Relaxed structures: Mn2CoZn

Films of Mn2CoZn with (110) faces were cut to different thicknesses. Each has the bulk's composition, and bare surfaces. The in-plane lattice was held at the bulk's, and all atoms relaxed.

The (110) surface of Mn2CoZn (P4mm), 4.0 Å film, spin-polarized, relaxed in PBEsol:
8
Lattice="5.6615 0 0 0 4.0107 0 0 0 15.0047" pbc="T T F"
Zn 4.083 0 5.958
Mn 1.441 0 6.402
Mn 5.406 2.005 6.704
Co 2.882 2.005 6.813
Co 2.882 0 8.192
Mn 5.406 0 8.301
Mn 1.441 2.005 8.602
Zn 4.083 2.005 9.047

The (110) surface of Mn2CoZn (P4mm), 6.0 Å film, spin-polarized, relaxed in PBEsol:
12
Lattice="5.6615 0 0 0 4.0107 0 0 0 17.0095" pbc="T T F"
Zn 4.077 0 6.34
Mn 1.528 0 6.442
Mn 5.612 2.005 6.438
Co 2.602 2.005 6.638
Co 2.662 0 8.505
Mn 5.65 0 8.505
Mn 1.35 2.005 8.505
Zn 4.134 2.005 8.505
Co 2.602 2.005 10.371
Mn 1.528 0 10.568
Mn 5.612 2.005 10.571
Zn 4.077 0 10.669

The (110) surface of Mn2CoZn (P4mm), 8.0 Å film, spin-polarized, relaxed in PBEsol (doubtful):
16
Lattice="5.6615 0 0 0 4.0107 0 0 0 19.0142" pbc="T T F"
Zn 4.033 0 6.259
Mn 5.538 2.005 6.44
Mn 1.442 0 6.463
Co 2.59 2.005 6.683
Mn 0.094 0 8.373
Co 2.743 0 8.46
Mn 1.348 2.005 8.587
Zn 4.175 2.005 8.581
Mn 1.348 0 10.427
Zn 4.175 0 10.433
Mn 0.094 2.005 10.642
Co 2.743 2.005 10.554
Co 2.59 0 12.331
Mn 5.538 0 12.575
Mn 1.442 2.005 12.551
Zn 4.033 2.005 12.755
